Relaxed structures: In4Ga3P3As4

In In4Ga3P3As4, every P atom was replaced by N or Sb. Each began in the structure of In4Ga3P3As4, and the atoms and the lattice relaxed within its symmetry.

In4Ga3P3As4 (R3m), relaxed in GAM (VASP):
{"group": "R3m", "cell": {"a": 4.204, "c": 72.275}, "sites": [["As", "3a", 0, 0, 0.1426], ["As", "3a", 0, 0, 0.2864], ["As", "3a", 0, 0, 0.5736], ["As", "3a", 0, 0, 0.8554], ["Ga", "3a", 0, 0, 0.2516], ["Ga", "3a", 0, 0, 0.6794], ["Ga", "3a", 0, 0, 0.8206], ["In", "3a", 0, 0, 0.105], ["In", "3a", 0, 0, 0.3908], ["In", "3a", 0, 0, 0.5361], ["In", "3a", 0, 0, 0.9671], ["P", "3a", 0, 0, 0.0027], ["P", "3a", 0, 0, 0.4264], ["P", "3a", 0, 0, 0.7124]]}

In4Ga3N3As4 (R3m), unstable to distortion according to a learned potential, relaxed in PBEsol (our DFT code):
{"group": "R3m", "cell": {"a": 3.82, "c": 66.812}, "sites": [["As", "3a", 0, 0, 0.1483], ["As", "3a", 0, 0, 0.4242], ["As", "3a", 0, 0, 0.7077], ["As", "3a", 0, 0, 0.8649], ["Ga", "3a", 0, 0, 0.1847], ["Ga", "3a", 0, 0, 0.3163], ["Ga", "3a", 0, 0, 0.7438], ["In", "3a", 0, 0, 0.0221], ["In", "3a", 0, 0, 0.4632], ["In", "3a", 0, 0, 0.6124], ["In", "3a", 0, 0, 0.9047], ["N", "3a", 0, 0, 0.2876], ["N", "3a", 0, 0, 0.5799], ["N", "3a", 0, 0, 0.9902]]}

In4Ga3N3As4 (R3m), unstable to distortion according to a learned potential, relaxed in HSE06 (our DFT code):
{"group": "R3m", "cell": {"a": 3.835, "c": 66.796}, "sites": [["As", "3a", 0, 0, 0.1352], ["As", "3a", 0, 0, 0.2923], ["As", "3a", 0, 0, 0.5757], ["As", "3a", 0, 0, 0.8519], ["Ga", "3a", 0, 0, 0.2561], ["Ga", "3a", 0, 0, 0.6838], ["Ga", "3a", 0, 0, 0.8154], ["In", "3a", 0, 0, 0.0954], ["In", "3a", 0, 0, 0.3877], ["In", "3a", 0, 0, 0.5367], ["In", "3a", 0, 0, 0.9776], ["N", "3a", 0, 0, 0.0096], ["N", "3a", 0, 0, 0.42], ["N", "3a", 0, 0, 0.7124]]}

In4Ga3Sb3As4 (R3m), relaxed in r2SCAN (our DFT code):
{"group": "R3m", "cell": {"a": 4.327, "c": 74.506}, "sites": [["As", "3a", 0, 0, 0.1423], ["As", "3a", 0, 0, 0.4282], ["As", "3a", 0, 0, 0.7192], ["As", "3a", 0, 0, 0.8513], ["Ga", "3a", 0, 0, 0.1753], ["Ga", "3a", 0, 0, 0.324], ["Ga", "3a", 0, 0, 0.7523], ["In", "3a", 0, 0, 0.0408], ["In", "3a", 0, 0, 0.4638], ["In", "3a", 0, 0, 0.6064], ["In", "3a", 0, 0, 0.8866], ["Sb", "3a", 0, 0, 0.0026], ["Sb", "3a", 0, 0, 0.2885], ["Sb", "3a", 0, 0, 0.5689]]}

In4Ga3Sb3As4 (R3m), relaxed in GAM (VASP):
{"group": "R3m", "cell": {"a": 4.462, "c": 76.564}, "sites": [["As", "3a", 0, 0, 0.1423], ["As", "3a", 0, 0, 0.4283], ["As", "3a", 0, 0, 0.719], ["As", "3a", 0, 0, 0.8517], ["Ga", "3a", 0, 0, 0.1752], ["Ga", "3a", 0, 0, 0.3238], ["Ga", "3a", 0, 0, 0.7522], ["In", "3a", 0, 0, 0.0407], ["In", "3a", 0, 0, 0.4639], ["In", "3a", 0, 0, 0.6065], ["In", "3a", 0, 0, 0.887], ["Sb", "3a", 0, 0, 0.0024], ["Sb", "3a", 0, 0, 0.2881], ["Sb", "3a", 0, 0, 0.5688]]}

In4Ga3Sb3As4 (R3m), relaxed in HSE06 (our DFT code):
{"group": "R3m", "cell": {"a": 4.328, "c": 74.525}, "sites": [["As", "3a", 0, 0, 0.1485], ["As", "3a", 0, 0, 0.281], ["As", "3a", 0, 0, 0.5717], ["As", "3a", 0, 0, 0.8577], ["Ga", "3a", 0, 0, 0.2478], ["Ga", "3a", 0, 0, 0.6761], ["Ga", "3a", 0, 0, 0.8246], ["In", "3a", 0, 0, 0.1131], ["In", "3a", 0, 0, 0.3936], ["In", "3a", 0, 0, 0.5362], ["In", "3a", 0, 0, 0.9594], ["Sb", "3a", 0, 0, 0.4311], ["Sb", "3a", 0, 0, 0.7117], ["Sb", "3a", 0, 0, 0.9975]]}
